Relaxed structures: Ga4NPAs2

One point defect at a time was put into Ga4NPAs2: N-on-P antisite; As-on-P antisite; N interstitial. The perfect cell has 32 atoms. Its lattice was held, and the atoms relaxed.

Ga4NPAs2 (P-4m2), relaxed in r2SCAN+D4:
{"group": "P-4m2", "cell": {"a": 3.763, "c": 10.501}, "sites": [["As", "2f", 0.5, 0.5, 0.2709], ["Ga", "2g", 0, 0.5, 0.1314], ["Ga", "2g", 0, 0.5, 0.5891], ["N", "1d", 0, 0, 0.5], ["P", "1a", 0, 0, 0]]}

Ga4NPAs2 (P-4m2), relaxed in HISS:
{"group": "P-4m2", "cell": {"a": 3.753, "c": 10.506}, "sites": [["As", "2f", 0.5, 0.5, 0.2711], ["Ga", "2g", 0, 0.5, 0.1316], ["Ga", "2g", 0, 0.5, 0.5889], ["N", "1d", 0, 0, 0.5], ["P", "1a", 0, 0, 0]]}

A neutral N-on-P antisite in Ga4NPAs2 (P-4m2), 32-atom cell, relaxed in r2SCAN:
{"group": "I-4m2", "cell": {"a": 7.554, "c": 21.096}, "sites": [["As", "16j", 0.2433, 0.2442, 0.6326], ["Ga", "8i", 0, 0.2211, 0.557], ["Ga", "8i", 0, 0.2487, 0.2937], ["Ga", "8i", 0, 0.2509, 0.0662], ["Ga", "8i", 0, 0.2572, 0.7986], ["N", "2b", 0, 0, 0.5], ["N", "2c", 0, 0.5, 0.25], ["N", "2d", 0, 0.5, 0.75], ["N", "4e", 0, 0, 0.2462], ["P", "2a", 0, 0, 0], ["P", "4f", 0, 0.5, 0.0003]]}

A neutral N-on-P antisite in Ga4NPAs2 (P-4m2), 32-atom cell, relaxed in PBEsol:
{"group": "I-4m2", "cell": {"a": 7.54, "c": 21.092}, "sites": [["As", "16j", 0.2429, 0.244, 0.6326], ["Ga", "8i", 0, 0.2207, 0.5568], ["Ga", "8i", 0, 0.2487, 0.2933], ["Ga", "8i", 0, 0.251, 0.0662], ["Ga", "8i", 0, 0.2572, 0.7984], ["N", "2b", 0, 0, 0.5], ["N", "2c", 0, 0.5, 0.25], ["N", "2d", 0, 0.5, 0.75], ["N", "4e", 0, 0, 0.2461], ["P", "2a", 0, 0, 0], ["P", "4f", 0, 0.5, 0.0002]]}

A neutral N-on-P antisite in Ga4NPAs2 (P-4m2), 32-atom cell, relaxed in r2SCAN+D4:
{"group": "I-4m2", "cell": {"a": 7.526, "c": 21.002}, "sites": [["As", "16j", 0.2432, 0.2442, 0.1327], ["Ga", "8i", 0, 0.2211, 0.057], ["Ga", "8i", 0, 0.2486, 0.7935], ["Ga", "8i", 0, 0.251, 0.5663], ["Ga", "8i", 0, 0.2572, 0.2985], ["N", "2a", 0, 0, 0], ["N", "2c", 0, 0.5, 0.25], ["N", "2d", 0, 0.5, 0.75], ["N", "4e", 0, 0, 0.2539], ["P", "2b", 0, 0, 0.5], ["P", "4f", 0, 0.5, 0.5002]]}

A neutral N-on-P antisite in Ga4NPAs2 (P-4m2), 32-atom cell, relaxed in HSE06:
{"group": "I-4m2", "cell": {"a": 7.563, "c": 21.151}, "sites": [["As", "16j", 0.2435, 0.2442, 0.1328], ["Ga", "8i", 0, 0.2209, 0.0573], ["Ga", "8i", 0, 0.2487, 0.7937], ["Ga", "8i", 0, 0.2507, 0.5662], ["Ga", "8i", 0, 0.2575, 0.2987], ["N", "2a", 0, 0, 0], ["N", "2c", 0, 0.5, 0.25], ["N", "2d", 0, 0.5, 0.75], ["N", "4e", 0, 0, 0.2536], ["P", "2b", 0, 0, 0.5], ["P", "4f", 0, 0.5, 0.5004]]}

A neutral N-on-P antisite in Ga4NPAs2 (P-4m2), 32-atom cell, relaxed in HISS:
{"group": "I-4m2", "cell": {"a": 7.506, "c": 21.012}, "sites": [["As", "16j", 0.2435, 0.2441, 0.1327], ["Ga", "8i", 0, 0.221, 0.0573], ["Ga", "8i", 0, 0.2485, 0.7938], ["Ga", "8i", 0, 0.2506, 0.5663], ["Ga", "8i", 0, 0.2576, 0.2988], ["N", "2a", 0, 0, 0], ["N", "2c", 0, 0.5, 0.25], ["N", "2d", 0, 0.5, 0.75], ["N", "4e", 0, 0, 0.2536], ["P", "2b", 0, 0, 0.5], ["P", "4f", 0, 0.5, 0.5005]]}

A neutral As-on-P antisite in Ga4NPAs2 (P-4m2), 32-atom cell, relaxed in r2SCAN:
{"group": "I-4m2", "cell": {"a": 7.554, "c": 21.096}, "sites": [["As", "2a", 0, 0, 0], ["As", "16j", 0.2485, 0.2488, 0.636], ["Ga", "8i", 0, 0.2485, 0.2938], ["Ga", "8i", 0, 0.2498, 0.5655], ["Ga", "8i", 0, 0.2504, 0.7949], ["Ga", "8i", 0, 0.2558, 0.0676], ["N", "2c", 0, 0.5, 0.25], ["N", "2d", 0, 0.5, 0.75], ["N", "4e", 0, 0, 0.2491], ["P", "2b", 0, 0, 0.5], ["P", "4f", 0, 0.5, 0]]}

A neutral As-on-P antisite in Ga4NPAs2 (P-4m2), 32-atom cell, relaxed in PBEsol:
{"group": "I-4m2", "cell": {"a": 7.54, "c": 21.092}, "sites": [["As", "2a", 0, 0, 0], ["As", "16j", 0.2484, 0.2487, 0.6361], ["Ga", "8i", 0, 0.2484, 0.2933], ["Ga", "8i", 0, 0.2498, 0.5654], ["Ga", "8i", 0, 0.2504, 0.7945], ["Ga", "8i", 0, 0.256, 0.0676], ["N", "2c", 0, 0.5, 0.25], ["N", "2d", 0, 0.5, 0.75], ["N", "4e", 0, 0, 0.249], ["P", "2b", 0, 0, 0.5], ["P", "4f", 0, 0.5, 0]]}

A neutral As-on-P antisite in Ga4NPAs2 (P-4m2), 32-atom cell, relaxed in r2SCAN+D4:
{"group": "I-4m2", "cell": {"a": 7.526, "c": 21.002}, "sites": [["As", "2a", 0, 0, 0], ["As", "16j", 0.2485, 0.2488, 0.6361], ["Ga", "8i", 0, 0.2485, 0.2936], ["Ga", "8i", 0, 0.2498, 0.5656], ["Ga", "8i", 0, 0.2504, 0.7948], ["Ga", "8i", 0, 0.2558, 0.0676], ["N", "2c", 0, 0.5, 0.25], ["N", "2d", 0, 0.5, 0.75], ["N", "4e", 0, 0, 0.2491], ["P", "2b", 0, 0, 0.5], ["P", "4f", 0, 0.5, 0]]}

A neutral As-on-P antisite in Ga4NPAs2 (P-4m2), 32-atom cell, relaxed in HSE06:
{"group": "I-4m2", "cell": {"a": 7.563, "c": 21.151}, "sites": [["As", "2a", 0, 0, 0], ["As", "16j", 0.2485, 0.2488, 0.6362], ["Ga", "8i", 0, 0.2485, 0.2934], ["Ga", "8i", 0, 0.2498, 0.5656], ["Ga", "8i", 0, 0.2504, 0.7945], ["Ga", "8i", 0, 0.2558, 0.0677], ["N", "2c", 0, 0.5, 0.25], ["N", "2d", 0, 0.5, 0.75], ["N", "4e", 0, 0, 0.2491], ["P", "2b", 0, 0, 0.5], ["P", "4f", 0, 0.5, 0]]}

A neutral As-on-P antisite in Ga4NPAs2 (P-4m2), 32-atom cell, relaxed in HISS:
{"group": "I-4m2", "cell": {"a": 7.506, "c": 21.012}, "sites": [["As", "2b", 0, 0, 0.5], ["As", "16j", 0.2485, 0.2488, 0.1361], ["Ga", "8i", 0, 0.2485, 0.7936], ["Ga", "8i", 0, 0.2498, 0.0656], ["Ga", "8i", 0, 0.2504, 0.2947], ["Ga", "8i", 0, 0.2557, 0.5677], ["N", "2c", 0, 0.5, 0.25], ["N", "2d", 0, 0.5, 0.75], ["N", "4e", 0, 0, 0.2509], ["P", "2a", 0, 0, 0], ["P", "4f", 0, 0.5, 0.5]]}

A neutral N interstitial in Ga4NPAs2 (P-4m2), 32-atom cell, spin-polarized, relaxed in r2SCAN:
{"group": "F222", "cell": {"a": 10.683, "b": 10.683, "c": 21.096}, "sites": [["As", "16k", 0.0023, 0.2407, 0.8831], ["As", "16k", 0.2418, 0.0025, 0.6136], ["Ga", "16k", 0.1217, 0.1281, 0.3164], ["Ga", "16k", 0.1241, 0.1191, 0.0474], ["Ga", "16k", 0.1287, 0.119, 0.8141], ["Ga", "16k", 0.1351, 0.1476, 0.5449], ["N", "4a", 0, 0, 0], ["N", "8f", 0, 0.0626, 0.5], ["N", "8h", 0.25, 0.25, 0.0037], ["P", "4c", 0.25, 0.25, 0.25], ["P", "4d", 0.25, 0.25, 0.75], ["P", "8g", 0, 0, 0.2516]]}

A neutral N interstitial in Ga4NPAs2 (P-4m2), 32-atom cell, spin-polarized, relaxed in PBEsol:
{"group": "F222", "cell": {"a": 10.663, "b": 10.663, "c": 21.092}, "sites": [["As", "16k", 0.0021, 0.2405, 0.8832], ["As", "16k", 0.2412, 0.0023, 0.6135], ["Ga", "16k", 0.1214, 0.1282, 0.3162], ["Ga", "16k", 0.1242, 0.1188, 0.0469], ["Ga", "16k", 0.1293, 0.1188, 0.8142], ["Ga", "16k", 0.1355, 0.1481, 0.5447], ["N", "4a", 0, 0, 0], ["N", "8f", 0, 0.0621, 0.5], ["N", "8h", 0.25, 0.25, 0.0042], ["P", "4c", 0.25, 0.25, 0.25], ["P", "4d", 0.25, 0.25, 0.75], ["P", "8g", 0, 0, 0.2514]]}

A neutral N interstitial in Ga4NPAs2 (P-4m2), 32-atom cell, spin-polarized, relaxed in r2SCAN+D4:
{"group": "F222", "cell": {"a": 10.644, "b": 10.644, "c": 21.002}, "sites": [["As", "16k", 0.0024, 0.2403, 0.8831], ["As", "16k", 0.2415, 0.0022, 0.6135], ["Ga", "16k", 0.1215, 0.1283, 0.3165], ["Ga", "16k", 0.1242, 0.1192, 0.0472], ["Ga", "16k", 0.129, 0.1187, 0.8141], ["Ga", "16k", 0.1351, 0.1476, 0.545], ["N", "4a", 0, 0, 0], ["N", "8f", 0, 0.0629, 0.5], ["N", "8h", 0.25, 0.25, 0.0038], ["P", "4c", 0.25, 0.25, 0.25], ["P", "4d", 0.25, 0.25, 0.75], ["P", "8g", 0, 0, 0.2517]]}

A neutral N interstitial in Ga4NPAs2 (P-4m2), 32-atom cell, spin-polarized, relaxed in HSE06:
{"group": "F222", "cell": {"a": 10.696, "b": 10.696, "c": 21.151}, "sites": [["As", "16k", 0.0025, 0.2411, 0.8833], ["As", "16k", 0.2422, 0.0027, 0.6135], ["Ga", "16k", 0.1218, 0.1279, 0.3166], ["Ga", "16k", 0.1238, 0.1191, 0.0472], ["Ga", "16k", 0.1285, 0.1192, 0.8141], ["Ga", "16k", 0.1354, 0.1475, 0.5444], ["N", "4a", 0, 0, 0], ["N", "8f", 0, 0.0621, 0.5], ["N", "8h", 0.25, 0.25, 0.0038], ["P", "4c", 0.25, 0.25, 0.25], ["P", "4d", 0.25, 0.25, 0.75], ["P", "8g", 0, 0, 0.2517]]}

A neutral N interstitial in Ga4NPAs2 (P-4m2), 32-atom cell, spin-polarized, relaxed in HISS:
{"group": "F222", "cell": {"a": 10.615, "b": 10.615, "c": 21.012}, "sites": [["As", "16k", 0.0024, 0.2411, 0.8832], ["As", "16k", 0.2425, 0.0025, 0.6135], ["Ga", "16k", 0.1219, 0.1279, 0.3166], ["Ga", "16k", 0.1239, 0.1194, 0.0472], ["Ga", "16k", 0.1283, 0.1193, 0.8141], ["Ga", "16k", 0.1352, 0.1472, 0.5447], ["N", "4a", 0, 0, 0], ["N", "8f", 0, 0.0623, 0.5], ["N", "8h", 0.25, 0.25, 0.0034], ["P", "4c", 0.25, 0.25, 0.25], ["P", "4d", 0.25, 0.25, 0.75], ["P", "8g", 0, 0, 0.2518]]}
